Relaxed structures: Pt3NiGeSi3

In Pt3NiGeSi3, every Ni atom was replaced by Co, Pd or Ir. Each began in the structure of Pt3NiGeSi3, and the atoms and the lattice relaxed within its symmetry.

Pt3PdGeSi3 (Pm), relaxed in PBE:
{"group": "Pm", "cell": {"a": 5.68, "b": 3.639, "c": 6.069, "beta": 90.17}, "sites": [["Ge", "1b", 0.8184, 0.5, 0.4135], ["Pd", "1a", 0.4931, 0, 0.3056], ["Pt", "1a", 0.0064, 0, 0.1848], ["Pt", "1b", 0.0042, 0.5, 0.8078], ["Pt", "1b", 0.4985, 0.5, 0.7023], ["Si", "1a", 0.1818, 0, 0.5841], ["Si", "1a", 0.6826, 0, 0.9191], ["Si", "1b", 0.315, 0.5, 0.0827]]}

Pt3PdGeSi3 (Pm), held on the lattice of Pt3NiGeSi3, relaxed in PBE:
{"group": "Pm", "cell": {"a": 5.548, "b": 3.596, "c": 6.005, "beta": 90.57}, "sites": [["Ge", "1b", 0.8216, 0.5, 0.4135], ["Pd", "1a", 0.4979, 0, 0.3079], ["Pt", "1a", 0.0094, 0, 0.1841], ["Pt", "1b", 0.4939, 0.5, 0.6978], ["Pt", "1b", 0.9996, 0.5, 0.8103], ["Si", "1a", 0.1794, 0, 0.5839], ["Si", "1a", 0.678, 0, 0.9194], ["Si", "1b", 0.3203, 0.5, 0.083]]}
